Trigonal Fe5Ni from first principles

The starting structure is that of CoSi2 (Fm-3m), with Co replaced by equal parts of Fe and Ni and Si replaced by Fe in one ordered arrangement.

We optimised the atoms and lattice with plane-wave PBE, keeping the symmetry. For comparison we relaxed it with the machine-learned potential MACE-MPA-0.

Computing times, on virtual CPUs of a shared Intel Xeon (Granite Rapids) server
Method | k-points | One run
PBE | 12×12×12 | 1.9 min on 8 CPUs
MACE-MPA-0 | n/a | under 1 s on 1 CPU
One run is the wall time to compute the 6-atom cell from scratch, at fixed geometry with those k-points, plus any analysis of its bands, orbitals and charges, which differs between methods.

The density of states is a broadened average over interpolated bands, and can be 20% or more from the value at the Fermi level itself. The spins were started parallel, and another order may lie lower.

The crystal is trigonal (R-3m). Its primitive cell in extended XYZ format, in Å:
6
Lattice="-3.8895 0 0 1.9448 -3.3684 0 1.9448 1.1228 6.3303" pbc="T T T"
Fe 0 0 2.365
Fe -1.945 -1.123 0.78
Fe 0 0 0
Fe 1.945 -1.123 5.551
Fe 0 -2.246 3.965
Ni 1.945 -1.123 3.165

At 0 K, PBE finds no imaginary vibration at the zone centre, though MACE-MPA-0 finds almost no stiffness against one strain. In PBE it is unstable against its elements.

Property | PBE | MACE-MPA-0
Formation energy (eV/atom) | 0.559 | 0.591
Spin moment per atom (μB) | 2.30 | n/a
Volume per atom (Å³) | 13.82 | 13.74
Density of states at E_F (states/eV per atom) | 0.94 | n/a
Highest phonon at Γ (cm⁻¹) | 289 | 232

It has no band gap in PBE, and the states at the Fermi level are mainly Fe d.